Relaxed structures: In7N2P3As2

In In7N2P3As2, one P atom in 6 (site 1 of 3) was replaced by O, Si or S. All runs used one cell of 28 atoms, in which the atoms and the lattice relaxed.

In7N2P3As2 (P1), relaxed in r2SCAN (our DFT code):
28
Lattice="-6.6691 2.019 -0.0494 -0.0016 8.0709 0 1.1241 -4.0356 -11.9555" pbc="T T T"
In 0.757 0 -11.494
In 0.757 4.035 -11.494
N -1.485 0.001 -11.421
N -1.486 4.036 -11.421
In -2.177 -2.017 -10.562
In -2.178 2.019 -10.562
N -4.294 2.018 -9.965
N -4.294 6.054 -9.965
In -4.615 0.001 -8.959
In -4.616 4.036 -8.959
As -0.54 -2.018 -8.489
As -0.54 2.017 -8.489
In -1.1 0 -6.96
In -1.101 4.035 -6.96
P -3.592 0 -6.603
P -3.593 4.036 -6.603
In -4.186 2.018 -5.195
In -4.187 6.053 -5.195
P 0.013 0 -4.7
P 0.012 4.035 -4.7
In -0.604 2.018 -3.315
In -0.605 6.053 -3.315
P -3.083 2.019 -2.887
P -3.084 6.055 -2.887
In -3.561 4.037 -1.425
In -3.562 8.073 -1.425
As -6.177 4.037 -1.002
As -6.178 8.072 -1.002

In7N2P3As2 (P1), relaxed in PBEsol (our DFT code):
28
Lattice="-6.6452 2.0105 -0.048 -0.0029 8.0326 -0.0002 1.1229 -4.0164 -11.9092" pbc="T T T"
N -1.479 0.002 -11.373
In 0.75 0.001 -11.443
N -1.48 4.018 -11.373
In 0.749 4.017 -11.443
In -2.175 -2.006 -10.527
In -2.177 2.01 -10.527
N -4.282 2.01 -9.924
N -4.283 6.026 -9.924
In -4.597 0.002 -8.921
In -4.598 4.018 -8.922
As -0.538 -2.009 -8.463
As -0.539 2.007 -8.463
In -1.093 -0.001 -6.932
In -1.095 4.016 -6.932
P -3.576 0 -6.577
P -3.578 4.017 -6.577
In -4.168 2.009 -5.174
In -4.17 6.025 -5.174
P 0.017 0 -4.681
P 0.015 4.016 -4.682
In -0.598 2.008 -3.3
In -0.6 6.024 -3.301
P -3.069 2.01 -2.879
P -3.071 6.026 -2.879
In -3.544 4.018 -1.421
In -3.545 8.035 -1.421
As -6.149 4.02 -0.993
As -6.151 8.036 -0.993

In7N2P3As2 (P1), relaxed in N12 (VASP):
28
Lattice="-6.63 2.0028 -0.0417 -0.0019 8.005 -0.0002 1.1311 -4.0025 -11.8772" pbc="T T T"
N -1.45 0 -11.359
In 0.784 0 -11.431
N -1.451 4.002 -11.359
In 0.783 4.002 -11.431
In -2.143 -2.001 -10.485
In -2.144 2.001 -10.485
N -4.252 2.003 -9.884
N -4.253 6.005 -9.884
In -4.59 0.002 -8.87
In -4.591 4.005 -8.87
As -0.535 -2.001 -8.414
As -0.536 2.002 -8.414
In -1.105 0 -6.898
In -1.106 4.003 -6.898
P -3.573 0.001 -6.54
P -3.574 4.003 -6.54
In -4.166 2.002 -5.151
In -4.167 6.005 -5.151
P 0.016 0 -4.668
P 0.015 4.003 -4.668
In -0.603 2.002 -3.305
In -0.604 6.004 -3.305
P -3.058 2.003 -2.876
P -3.059 6.005 -2.876
In -3.533 4.004 -1.432
In -3.534 8.006 -1.432
As -6.128 4.004 -1.005
As -6.129 8.006 -1.005

In7N2P3As2 (P1), relaxed in r2SCAN+D4 (our DFT code):
28
Lattice="-6.6458 2.0143 -0.055 -0.0014 8.0524 0 1.1096 -4.0265 -11.8966" pbc="T T T"
N -1.495 0.001 -11.365
In 0.74 0 -11.431
N -1.496 4.027 -11.365
In 0.739 4.026 -11.431
In -2.18 -2.012 -10.516
In -2.181 2.014 -10.516
N -4.287 2.014 -9.917
N -4.288 6.04 -9.917
In -4.601 0.001 -8.92
In -4.602 4.027 -8.92
As -0.541 -2.014 -8.455
As -0.542 2.013 -8.455
In -1.096 0 -6.932
In -1.096 4.026 -6.932
P -3.581 0 -6.575
P -3.582 4.026 -6.575
In -4.173 2.013 -5.175
In -4.174 6.039 -5.175
P 0.009 -0.001 -4.677
P 0.009 4.026 -4.677
In -0.604 2.013 -3.298
In -0.605 6.039 -3.298
P -3.077 2.015 -2.875
P -3.078 6.041 -2.875
In -3.556 4.028 -1.423
In -3.556 8.054 -1.423
As -6.161 4.028 -0.996
As -6.162 8.054 -0.996

In7N2P3As2 (P1), relaxed in HSE06 (our DFT code):
28
Lattice="-6.6534 2.0172 -0.0516 -0.0004 8.0676 0.0002 1.1167 -4.0341 -11.9157" pbc="T T T"
In 0.754 0.002 -11.459
In 0.754 4.036 -11.459
N -1.488 0 -11.386
N -1.488 4.034 -11.386
In -2.174 -2.016 -10.526
In -2.174 2.017 -10.526
N -4.282 2.018 -9.931
N -4.282 6.051 -9.931
In -4.607 0.001 -8.932
In -4.608 4.035 -8.932
As -0.54 -2.018 -8.459
As -0.54 2.016 -8.459
In -1.098 -0.002 -6.939
In -1.099 4.032 -6.939
P -3.585 0 -6.582
P -3.585 4.034 -6.582
In -4.178 2.017 -5.181
In -4.179 6.05 -5.181
P 0.011 0 -4.682
P 0.01 4.033 -4.682
In -0.606 2.016 -3.308
In -0.606 6.05 -3.307
P -3.079 2.016 -2.877
P -3.079 6.05 -2.877
In -3.554 4.033 -1.422
In -3.554 8.067 -1.422
As -6.167 4.036 -0.997
As -6.168 8.07 -0.997

O substituting for P (site 1 of 3) in In7N2P3As2 (P1), 1 in 6, relaxed in r2SCAN (our DFT code):
28
Lattice="-6.586 2.004 -0.0329 -0.005 7.9994 -0.0011 1.1413 -3.9987 -11.8883" pbc="T T T"
In 0.821 -0.028 -11.528
N -1.401 -0.008 -11.388
In 0.812 4.02 -11.432
N -1.408 4.014 -11.304
In -2.085 -1.967 -10.458
In -2.095 1.975 -10.488
N -4.218 1.988 -9.933
N -4.209 6.021 -9.873
In -4.536 0.014 -8.866
In -4.557 3.998 -8.92
As -0.532 1.941 -8.362
As -0.532 -1.937 -8.296
In -1.134 3.973 -6.914
In -1.016 0.033 -6.657
P -3.55 0.044 -6.478
P -3.634 3.951 -6.53
In -4.146 5.992 -5.16
In -4.377 1.998 -5.102
O 0.014 0.009 -4.66
P -0.012 4 -4.675
In -0.575 1.847 -3.449
In -0.508 6.16 -3.418
P -3.055 1.958 -2.925
P -2.972 6.057 -2.902
In -3.431 4.007 -1.475
In -3.501 8.006 -1.372
As -6.064 3.957 -1.109
As -6.096 8.038 -1.04

O substituting for P (site 1 of 3) in In7N2P3As2 (P1), 1 in 6, relaxed in PBEsol (our DFT code):
28
Lattice="-6.558 1.9957 -0.0315 -0.0049 7.9665 -0.0017 1.1391 -3.9814 -11.845" pbc="T T T"
In 0.817 -0.03 -11.486
In 0.807 4.005 -11.383
N -1.393 -0.008 -11.346
N -1.401 3.998 -11.255
In -2.089 1.966 -10.456
In -2.079 -1.956 -10.425
N -4.202 1.98 -9.897
N -4.191 5.998 -9.833
In -4.534 3.981 -8.889
In -4.514 0.016 -8.831
As -0.531 -1.925 -8.269
As -0.53 1.93 -8.339
In -1.127 3.956 -6.891
In -1.01 0.037 -6.628
P -3.535 0.046 -6.456
P -3.617 3.933 -6.508
In -4.355 1.99 -5.082
In -4.126 5.967 -5.144
P -0.011 3.986 -4.658
O 0.014 0.01 -4.637
In -0.571 1.843 -3.434
In -0.503 6.136 -3.404
P -3.041 1.948 -2.914
P -2.96 6.036 -2.894
In -3.407 3.991 -1.476
In -3.482 7.972 -1.365
As -6.031 3.935 -1.101
As -6.068 8.006 -1.03

O substituting for P (site 1 of 3) in In7N2P3As2 (P1), 1 in 6, relaxed in N12 (VASP):
28
Lattice="-6.5482 1.9894 -0.0271 -0.0045 7.9427 -0.0005 1.1444 -3.9712 -11.8148" pbc="T T T"
In 0.838 -0.027 -11.465
In 0.831 3.99 -11.37
N -1.376 -0.01 -11.327
N -1.38 3.983 -11.25
In -2.056 -1.957 -10.388
In -2.067 1.96 -10.416
N -4.182 1.975 -9.857
N -4.171 5.977 -9.799
In -4.512 0.013 -8.789
In -4.533 3.969 -8.84
As -0.529 1.933 -8.297
As -0.527 -1.93 -8.236
In -1.14 3.947 -6.856
In -1.028 0.031 -6.621
P -3.614 3.929 -6.474
P -3.536 0.041 -6.426
In -4.335 1.986 -5.066
In -4.125 5.952 -5.118
O 0.019 0.007 -4.634
P -0.008 3.971 -4.646
In -0.574 1.847 -3.425
In -0.512 6.101 -3.396
P -3.031 1.947 -2.909
P -2.953 6.009 -2.889
In -3.411 3.977 -1.477
In -3.473 7.947 -1.383
As -6.02 3.928 -1.101
As -6.048 7.981 -1.036

O substituting for P (site 1 of 3) in In7N2P3As2 (P1), 1 in 6, relaxed in HSE06 (our DFT code):
28
Lattice="-6.5801 2.0011 -0.0339 -0.0072 7.9804 -0.0025 1.1401 -3.9875 -11.8759" pbc="T T T"
In 0.82 -0.023 -11.511
N -1.4 -0.005 -11.376
In 0.81 4.015 -11.423
N -1.408 4.007 -11.3
In -2.094 1.973 -10.475
In -2.084 -1.962 -10.448
N -4.212 1.986 -9.922
N -4.205 6.008 -9.869
In -4.537 0.014 -8.858
In -4.556 3.99 -8.913
As -0.533 1.939 -8.351
As -0.537 -1.933 -8.289
In -1.14 3.966 -6.904
In -1.016 0.033 -6.646
P -3.547 0.05 -6.475
P -3.635 3.948 -6.526
In -4.145 5.985 -5.156
In -4.376 1.998 -5.098
O 0.015 0.005 -4.654
P -0.012 3.992 -4.674
In -0.574 1.843 -3.445
In -0.514 6.142 -3.415
P -3.052 1.954 -2.926
P -2.972 6.04 -2.901
In -3.424 3.995 -1.47
In -3.497 7.987 -1.374
As -6.057 3.954 -1.109
As -6.092 8.022 -1.045

Si substituting for P (site 1 of 3) in In7N2P3As2 (P1), 1 in 6, relaxed in r2SCAN (our DFT code):
28
Lattice="-6.6792 2.0033 -0.0324 0.0004 8.0144 0.0001 1.1559 -4.0072 -12.061" pbc="T T T"
In 0.778 4 -11.587
N -1.474 0.002 -11.512
In 0.765 0.004 -11.543
N -1.468 4.003 -11.544
In -2.169 -2.017 -10.663
In -2.171 2.015 -10.656
N -4.276 2.009 -10.02
N -4.276 6.007 -10.042
In -4.594 -0.006 -9.016
In -4.599 4.013 -9.002
As -0.52 -2.008 -8.602
As -0.526 2.013 -8.588
In -1.045 -0.006 -7.038
In -1.06 4.017 -7.02
P -3.555 -0.003 -6.671
P -3.551 4.021 -6.656
In -4.15 2.003 -5.245
In -4.174 6.021 -5.232
Si 0.04 -0.007 -4.762
P 0.026 4.009 -4.737
In -0.583 1.985 -3.307
In -0.615 6.024 -3.306
P -3.071 2.017 -2.903
P -3.099 5.992 -2.904
In -3.579 4 -1.413
In -3.571 8.015 -1.446
As -6.198 4.025 -0.968
As -6.192 7.991 -0.983

Si substituting for P (site 1 of 3) in In7N2P3As2 (P1), 1 in 6, relaxed in PBEsol (our DFT code):
28
Lattice="-6.6508 1.9948 -0.0266 -0.0008 7.9765 0.0003 1.1616 -3.9887 -12.0263" pbc="T T T"
N -1.462 0.002 -11.473
In 0.765 0.003 -11.498
N -1.453 3.985 -11.508
In 0.78 3.981 -11.549
In -2.157 -2.009 -10.639
In -2.163 2.007 -10.632
N -4.255 1.999 -9.981
N -4.254 5.98 -10.007
In -4.563 -0.007 -8.981
In -4.573 3.996 -8.97
As -0.512 -1.999 -8.582
As -0.522 2.004 -8.567
In -1.029 -0.007 -7.018
In -1.049 3.998 -6.995
P -3.529 -0.003 -6.644
P -3.532 4.004 -6.632
In -4.123 1.995 -5.23
In -4.153 5.993 -5.211
Si 0.042 -0.01 -4.743
P 0.029 3.991 -4.721
In -0.574 1.978 -3.299
In -0.606 5.99 -3.291
P -3.057 2.009 -2.9
P -3.082 5.963 -2.896
In -3.559 3.981 -1.409
In -3.549 7.978 -1.444
As -6.168 4.011 -0.96
As -6.158 7.951 -0.971

Si substituting for P (site 1 of 3) in In7N2P3As2 (P1), 1 in 6, relaxed in N12 (VASP):
28
Lattice="-6.6385 1.9874 -0.0225 0.0001 7.9499 0 1.1664 -3.9749 -11.985" pbc="T T T"
N -1.442 0.002 -11.451
In 0.788 0.004 -11.476
N -1.434 3.97 -11.482
In 0.804 3.967 -11.526
In -2.132 -2.002 -10.588
In -2.136 1.999 -10.58
N -4.231 5.961 -9.963
N -4.232 1.994 -9.938
In -4.562 -0.005 -8.929
In -4.567 3.983 -8.916
As -0.512 -1.992 -8.529
As -0.518 1.998 -8.515
In -1.045 -0.005 -6.977
In -1.061 3.984 -6.954
P -3.529 -0.003 -6.608
P -3.527 3.989 -6.594
In -4.121 1.987 -5.204
In -4.147 5.972 -5.188
Si 0.045 -0.008 -4.726
P 0.033 3.977 -4.705
In -0.582 1.973 -3.301
In -0.61 5.969 -3.297
P -3.046 2.001 -2.892
P -3.071 5.943 -2.891
In -3.541 7.949 -1.453
In -3.551 3.968 -1.422
As -6.151 3.996 -0.97
As -6.141 7.924 -0.985

Si substituting for P (site 1 of 3) in In7N2P3As2 (P1), 1 in 6, relaxed in HSE06 (our DFT code):
28
Lattice="-6.6693 1.9944 -0.0319 0.0068 8.0005 -0.0001 1.152 -3.999 -12.0341" pbc="T T T"
In 0.776 3.997 -11.559
N -1.475 0 -11.489
In 0.766 0.007 -11.518
N -1.47 3.995 -11.518
In -2.171 -2.016 -10.634
In -2.169 2.01 -10.629
N -4.268 2.003 -9.996
N -4.267 5.994 -10.018
In -4.59 -0.008 -8.992
In -4.594 4.003 -8.981
As -0.517 -2.006 -8.585
As -0.524 2.008 -8.567
In -1.047 -0.01 -7.025
In -1.058 4.011 -7.004
P -3.548 -0.006 -6.656
P -3.541 4.015 -6.643
In -4.131 2 -5.234
In -4.168 6.01 -5.221
Si 0.052 -0.009 -4.758
P 0.028 4.002 -4.728
In -0.574 1.98 -3.298
In -0.614 6.015 -3.301
P -3.059 2.004 -2.898
P -3.095 5.978 -2.897
In -3.563 3.986 -1.412
In -3.561 7.997 -1.441
As -6.182 4.013 -0.963
As -6.182 7.977 -0.981

S substituting for P (site 1 of 3) in In7N2P3As2 (P1), 1 in 6, relaxed in r2SCAN (our DFT code):
28
Lattice="-6.6486 2.0263 -0.0259 -0.0014 8.1005 0.0019 1.1626 -4.0533 -12.0632" pbc="T T T"
In 0.826 -0.009 -11.624
In 0.819 4.049 -11.594
N -1.404 -0.005 -11.524
N -1.404 4.051 -11.501
In -2.114 -2.02 -10.651
In -2.116 2.017 -10.652
N -4.245 2.018 -10.053
N -4.24 6.079 -10.039
In -4.565 0.002 -9.06
In -4.567 4.045 -9.075
As -0.52 -2.041 -8.511
As -0.519 2.044 -8.523
In -1.134 0.006 -7.089
In -1.133 4.046 -7.014
P -3.607 -0.007 -6.622
P -3.631 4.055 -6.646
In -4.102 2.032 -5.236
In -4.153 6.065 -5.208
P 0.014 4.05 -4.757
S -0.001 0 -4.736
In -0.615 2.089 -3.299
In -0.591 6.01 -3.285
P -3.097 2.012 -2.9
P -3.064 6.089 -2.899
In -3.512 4.058 -1.413
In -3.51 8.092 -1.387
As -6.127 4.034 -1.006
As -6.12 8.115 -0.985

S substituting for P (site 1 of 3) in In7N2P3As2 (P1), 1 in 6, relaxed in PBEsol (our DFT code):
28
Lattice="-6.6208 2.0175 -0.0254 -0.0016 8.0649 0.0014 1.1587 -4.0348 -12.0094" pbc="T T T"
In 0.819 -0.01 -11.571
N -1.4 -0.004 -11.47
In 0.81 4.032 -11.534
N -1.401 4.034 -11.443
In -2.109 -2.009 -10.609
In -2.111 2.007 -10.611
N -4.229 2.008 -10.007
N -4.224 6.053 -9.99
In -4.544 0.003 -9.015
In -4.546 4.027 -9.035
As -0.517 -2.032 -8.481
As -0.516 2.037 -8.495
In -1.123 0.008 -7.053
In -1.128 4.029 -6.981
P -3.591 -0.008 -6.595
P -3.617 4.037 -6.62
In -4.088 2.023 -5.213
In -4.134 6.038 -5.187
S 0 0.001 -4.714
P 0.016 4.033 -4.737
In -0.611 2.077 -3.285
In -0.584 5.987 -3.27
P -3.086 2.002 -2.887
P -3.052 6.064 -2.888
In -3.491 4.041 -1.412
In -3.492 8.056 -1.383
As -6.096 4.013 -0.996
As -6.091 8.081 -0.972

S substituting for P (site 1 of 3) in In7N2P3As2 (P1), 1 in 6, relaxed in N12 (VASP):
28
Lattice="-6.6123 2.0121 -0.021 -0.0014 8.0438 0.0019 1.1648 -4.0249 -11.9659" pbc="T T T"
In 0.843 -0.009 -11.542
In 0.836 4.02 -11.509
N -1.379 -0.008 -11.445
N -1.379 4.02 -11.422
In -2.086 -2.009 -10.558
In -2.088 1.999 -10.56
N -4.21 2.004 -9.959
N -4.205 6.035 -9.944
In -4.543 0.003 -8.961
In -4.545 4.016 -8.975
As -0.515 -2.028 -8.43
As -0.515 2.033 -8.44
In -1.142 0.007 -7.024
In -1.138 4.02 -6.943
P -3.591 -0.007 -6.553
P -3.611 4.029 -6.575
In -4.084 2.019 -5.188
In -4.138 6.024 -5.161
S 0.003 0.001 -4.697
P 0.015 4.022 -4.717
In -0.613 2.076 -3.28
In -0.591 5.966 -3.267
P -3.072 1.999 -2.883
P -3.042 6.046 -2.884
In -3.489 4.03 -1.421
In -3.487 8.035 -1.396
As -6.082 4.004 -1.001
As -6.076 8.059 -0.981

S substituting for P (site 1 of 3) in In7N2P3As2 (P1), 1 in 6, relaxed in r2SCAN+D4 (our DFT code):
28
Lattice="-6.6264 2.0199 -0.0275 -0.0015 8.0747 0.002 1.1556 -4.0405 -12.0212" pbc="T T T"
In 0.817 -0.01 -11.579
N -1.404 -0.005 -11.483
N -1.405 4.038 -11.459
In 0.81 4.036 -11.547
In -2.11 -2.013 -10.618
In -2.112 2.01 -10.619
N -4.233 2.011 -10.018
N -4.228 6.06 -10.003
In -4.548 0.002 -9.029
In -4.55 4.032 -9.046
As -0.517 -2.034 -8.487
As -0.517 2.037 -8.499
In -1.128 0.006 -7.066
In -1.129 4.033 -6.992
P -3.596 -0.007 -6.601
P -3.621 4.041 -6.626
In -4.09 2.025 -5.22
In -4.139 6.045 -5.192
S -0.003 0 -4.719
P 0.012 4.037 -4.741
In -0.614 2.081 -3.287
In -0.588 5.992 -3.273
P -3.09 2.005 -2.891
P -3.056 6.07 -2.89
In -3.502 4.045 -1.41
In -3.501 8.066 -1.383
As -6.108 4.02 -1.002
As -6.102 8.09 -0.979

S substituting for P (site 1 of 3) in In7N2P3As2 (P1), 1 in 6, relaxed in HSE06 (our DFT code):
28
Lattice="-6.6423 2.017 -0.0199 0.003 8.0779 -0.0012 1.1719 -4.0367 -12.0675" pbc="T T T"
In 0.841 -0.002 -11.633
In 0.835 4.044 -11.606
N -1.386 -0.001 -11.53
N -1.385 4.043 -11.511
In -2.103 -2.012 -10.651
In -2.103 2.014 -10.652
N -4.23 2.014 -10.054
N -4.224 6.062 -10.043
In -4.563 0.001 -9.06
In -4.56 4.034 -9.075
As -0.518 -2.034 -8.506
As -0.513 2.039 -8.517
In -1.134 0.007 -7.081
In -1.129 4.037 -7.008
P -3.606 -0.009 -6.622
P -3.625 4.043 -6.646
In -4.098 2.026 -5.233
In -4.144 6.048 -5.207
P 0.022 4.04 -4.759
S 0.006 0 -4.736
In -0.606 2.084 -3.302
In -0.582 5.996 -3.29
P -3.082 2.007 -2.902
P -3.049 6.072 -2.902
In -3.497 4.048 -1.41
In -3.494 8.071 -1.389
As -6.111 4.02 -1.007
As -6.104 8.091 -0.99
